Relaxed structures: W4S7Te

One point defect at a time was put into W4S7Te: S vacancy (site 3 of 7); W vacancy (site 3 of 4). The perfect cell has 36 atoms. Its lattice was held, and the atoms relaxed.

W4S7Te (P3m1), relaxed in r2SCAN+D3(BJ) (VASP):
{"group": "P3m1", "cell": {"a": 3.21, "c": 25.245}, "sites": [["S", "1a", 0, 0, 0.0535], ["S", "1a", 0, 0, 0.5655], ["S", "1a", 0, 0, 0.6881], ["S", "1b", "1/3", "2/3", 0.3212], ["S", "1b", "1/3", "2/3", 0.4438], ["S", "1b", "1/3", "2/3", 0.8098], ["S", "1b", "1/3", "2/3", 0.9324], ["Te", "1a", 0, 0, 0.1914], ["W", "1a", 0, 0, 0.3825], ["W", "1a", 0, 0, 0.8711], ["W", "1b", "1/3", "2/3", 0.1138], ["W", "1b", "1/3", "2/3", 0.6268]]}

A neutral S vacancy (site 3 of 7) in W4S7Te (P3m1), 36-atom cell, relaxed in r2SCAN+D3(BJ) (VASP):
{"group": "P31m", "cell": {"a": 5.559, "c": 25.245}, "sites": [["S", "1a", 0, 0, 0.0675], ["S", "1a", 0, 0, 0.1901], ["S", "1a", 0, 0, 0.6774], ["S", "2b", "1/3", "2/3", 0.0675], ["S", "2b", "1/3", "2/3", 0.1901], ["S", "2b", "1/3", "2/3", 0.5561], ["S", "2b", "1/3", "2/3", 0.6783], ["S", "3c", 0, 0.3329, 0.4351], ["S", "3c", 0, 0.3334, 0.9465], ["S", "3c", 0, 0.3334, 0.3125], ["Te", "3c", 0, 0.3332, 0.8087], ["W", "1a", 0, 0, 0.3738], ["W", "1a", 0, 0, 0.8863], ["W", "2b", "1/3", "2/3", 0.3739], ["W", "2b", "1/3", "2/3", 0.8863], ["W", "3c", 0, 0.3297, 0.6171], ["W", "3c", 0, "1/3", 0.1288]]}

A neutral S vacancy (site 3 of 7) in W4S7Te (P3m1), 36-atom cell, relaxed in PBE+D3(BJ) (VASP):
{"group": "P31m", "cell": {"a": 5.531, "c": 24.671}, "sites": [["S", "1a", 0, 0, 0.0651], ["S", "1a", 0, 0, 0.1916], ["S", "1a", 0, 0, 0.6805], ["S", "2b", "1/3", "2/3", 0.0651], ["S", "2b", "1/3", "2/3", 0.1916], ["S", "2b", "1/3", "2/3", 0.555], ["S", "2b", "1/3", "2/3", 0.6811], ["S", "3c", 0, 0.3329, 0.4371], ["S", "3c", 0, 0.3334, 0.948], ["S", "3c", 0, 0.3334, 0.3105], ["Te", "3c", 0, 0.3331, 0.8056], ["W", "1a", 0, 0, 0.3737], ["W", "1a", 0, 0, 0.886], ["W", "2b", "1/3", "2/3", 0.3738], ["W", "2b", "1/3", "2/3", 0.8859], ["W", "3c", 0, 0.3297, 0.6181], ["W", "3c", 0, "1/3", 0.1284]]}

A neutral W vacancy (site 3 of 4) in W4S7Te (P3m1), 36-atom cell, relaxed in r2SCAN+D3(BJ) (VASP):
{"group": "P31m", "cell": {"a": 5.559, "c": 25.245}, "sites": [["S", "1a", 0, 0, 0.0682], ["S", "1a", 0, 0, 0.1907], ["S", "1a", 0, 0, 0.5554], ["S", "1a", 0, 0, 0.6781], ["S", "2b", "1/3", "2/3", 0.0681], ["S", "2b", "1/3", "2/3", 0.1907], ["S", "2b", "1/3", "2/3", 0.5554], ["S", "2b", "1/3", "2/3", 0.6782], ["S", "3c", 0, 0.3333, 0.9469], ["S", "3c", 0, 0.3489, 0.3121], ["S", "3c", 0, 0.3538, 0.4338], ["Te", "3c", 0, 0.3333, 0.8091], ["W", "1a", 0, 0, 0.8868], ["W", "2b", "1/3", "2/3", 0.3723], ["W", "2b", "1/3", "2/3", 0.8868], ["W", "3c", 0, 0.3335, 0.1294], ["W", "3c", 0, 0.3335, 0.6168]]}

A neutral W vacancy (site 3 of 4) in W4S7Te (P3m1), 36-atom cell, relaxed in PBE+D3(BJ) (VASP):
{"group": "P31m", "cell": {"a": 5.531, "c": 24.671}, "sites": [["S", "1a", 0, 0, 0.0663], ["S", "1a", 0, 0, 0.1927], ["S", "1a", 0, 0, 0.5537], ["S", "1a", 0, 0, 0.6802], ["S", "2b", "1/3", "2/3", 0.0661], ["S", "2b", "1/3", "2/3", 0.1927], ["S", "2b", "1/3", "2/3", 0.5536], ["S", "2b", "1/3", "2/3", 0.6803], ["S", "3c", 0, 0.3333, 0.9487], ["S", "3c", 0, 0.3456, 0.3106], ["S", "3c", 0, 0.3461, 0.4356], ["Te", "3c", 0, 0.3333, 0.8062], ["W", "1a", 0, 0, 0.8867], ["W", "2b", "1/3", "2/3", 0.3728], ["W", "2b", "1/3", "2/3", 0.8867], ["W", "3c", 0, 0.3336, 0.1294], ["W", "3c", 0, 0.3337, 0.617]]}
